Relaxed structures: Zr2Ti2MoC4

Biaxial strain was applied to Zr2Ti2MoC4 in the (001) plane. Positive strain is tensile. Indices refer to the conventional cell of the ordered crystal (Cm). On the tetragonal axes of the simpler crystal in which Zr and Ti aren't told apart, (001) is of the type {110}. The atoms and the rest of the lattice relaxed, so that the only stress is the imposed one.

Zr2Ti2MoC4 (Cm), -1.5% biaxial strain in the (001) plane, relaxed in r2SCAN (VASP):
{"group": "Cm", "cell": {"a": 9.776, "b": 4.516, "c": 6.977, "beta": 134.21}, "sites": [["C", "2a", 0.0939, 0, 0.384], ["C", "2a", 0.2039, 0.5, 0.8087], ["C", "2a", 0.292, 0, 0.2054], ["C", "2a", 0.4056, 0.5, 0.6085], ["Mo", "2a", 0.4988, 0.5, 0.9991], ["Ti", "2a", 0.312, 0.5, 0.2045], ["Ti", "2a", 0.3899, 0, 0.5772], ["Zr", "2a", 0.1055, 0.5, 0.4082], ["Zr", "2a", 0.1984, 0, 0.8046]]}

Zr2Ti2MoC4 (Cm), -1.5% biaxial strain in the (001) plane, relaxed in PBEsol (VASP):
{"group": "Cm", "cell": {"a": 9.692, "b": 4.474, "c": 6.916, "beta": 134.16}, "sites": [["C", "2a", 0.094, 0, 0.3842], ["C", "2a", 0.2037, 0.5, 0.8085], ["C", "2a", 0.2923, 0, 0.2058], ["C", "2a", 0.4057, 0.5, 0.6082], ["Mo", "2a", 0.4984, 0.5, 0.9984], ["Ti", "2a", 0.3113, 0.5, 0.2047], ["Ti", "2a", 0.3905, 0, 0.5788], ["Zr", "2a", 0.1047, 0.5, 0.4066], ["Zr", "2a", 0.1994, 0, 0.8048]]}

Zr2Ti2MoC4 (Cm), -3% biaxial strain in the (001) plane, relaxed in r2SCAN (VASP):
{"group": "Cm", "cell": {"a": 9.627, "b": 4.448, "c": 6.948, "beta": 133.49}, "sites": [["C", "2a", 0.0931, 0, 0.3832], ["C", "2a", 0.2034, 0.5, 0.8086], ["C", "2a", 0.2921, 0, 0.2049], ["C", "2a", 0.4064, 0.5, 0.6093], ["Mo", "2a", 0.4985, 0.5, 0.9988], ["Ti", "2a", 0.3106, 0.5, 0.2042], ["Ti", "2a", 0.3902, 0, 0.5777], ["Zr", "2a", 0.1054, 0.5, 0.4077], ["Zr", "2a", 0.2004, 0, 0.8056]]}

Zr2Ti2MoC4 (Cm), -3% biaxial strain in the (001) plane, relaxed in PBEsol (VASP):
{"group": "Cm", "cell": {"a": 9.544, "b": 4.405, "c": 6.884, "beta": 133.38}, "sites": [["C", "2a", 0.0932, 0, 0.3835], ["C", "2a", 0.203, 0.5, 0.8085], ["C", "2a", 0.2925, 0, 0.2054], ["C", "2a", 0.4065, 0.5, 0.6089], ["Mo", "2a", 0.4981, 0.5, 0.998], ["Ti", "2a", 0.31, 0.5, 0.2044], ["Ti", "2a", 0.3909, 0, 0.5792], ["Zr", "2a", 0.1046, 0.5, 0.4062], ["Zr", "2a", 0.2012, 0, 0.8058]]}

Zr2Ti2MoC4 (Cm), -4.5% biaxial strain in the (001) plane, relaxed in r2SCAN (VASP):
{"group": "Cm", "cell": {"a": 9.478, "b": 4.379, "c": 6.92, "beta": 132.68}, "sites": [["C", "2a", 0.0924, 0, 0.3825], ["C", "2a", 0.2026, 0.5, 0.8087], ["C", "2a", 0.2923, 0, 0.2045], ["C", "2a", 0.4071, 0.5, 0.6101], ["Mo", "2a", 0.4982, 0.5, 0.9985], ["Ti", "2a", 0.3093, 0.5, 0.2037], ["Ti", "2a", 0.3907, 0, 0.5783], ["Zr", "2a", 0.1052, 0.5, 0.4071], ["Zr", "2a", 0.2023, 0, 0.8067]]}

Zr2Ti2MoC4 (Cm), -4.5% biaxial strain in the (001) plane, relaxed in PBEsol (VASP):
{"group": "Cm", "cell": {"a": 9.397, "b": 4.337, "c": 6.853, "beta": 132.52}, "sites": [["C", "2a", 0.0926, 0, 0.3827], ["C", "2a", 0.2021, 0.5, 0.8086], ["C", "2a", 0.2927, 0, 0.205], ["C", "2a", 0.4071, 0.5, 0.6098], ["Mo", "2a", 0.4979, 0.5, 0.9977], ["Ti", "2a", 0.3088, 0.5, 0.204], ["Ti", "2a", 0.3913, 0, 0.5797], ["Zr", "2a", 0.1045, 0.5, 0.4058], ["Zr", "2a", 0.203, 0, 0.8067]]}

Zr2Ti2MoC4 (Cm), -4.5% biaxial strain in the (001) plane, other dimensions held, relaxed in r2SCAN (VASP):
{"group": "Cm", "cell": {"a": 9.478, "b": 4.379, "c": 6.852, "beta": 133.56}, "sites": [["C", "2a", 0.0929, 0, 0.3838], ["C", "2a", 0.2017, 0.5, 0.8076], ["C", "2a", 0.2927, 0, 0.206], ["C", "2a", 0.4069, 0.5, 0.6085], ["Mo", "2a", 0.4985, 0.5, 0.998], ["Ti", "2a", 0.3079, 0.5, 0.2032], ["Ti", "2a", 0.3923, 0, 0.5821], ["Zr", "2a", 0.1041, 0.5, 0.4045], ["Zr", "2a", 0.2031, 0, 0.8064]]}

Zr2Ti2MoC4 (Cm), -4.5% biaxial strain in the (001) plane, other dimensions held, relaxed in PBEsol (VASP):
{"group": "Cm", "cell": {"a": 9.397, "b": 4.337, "c": 6.794, "beta": 133.55}, "sites": [["C", "2a", 0.093, 0, 0.384], ["C", "2a", 0.2012, 0.5, 0.8074], ["C", "2a", 0.2931, 0, 0.2065], ["C", "2a", 0.407, 0.5, 0.6082], ["Mo", "2a", 0.4982, 0.5, 0.9974], ["Ti", "2a", 0.307, 0.5, 0.2031], ["Ti", "2a", 0.3928, 0, "7/12"], ["Zr", "2a", 0.1035, 0.5, 0.4033], ["Zr", "2a", 0.2041, 0, 0.8068]]}
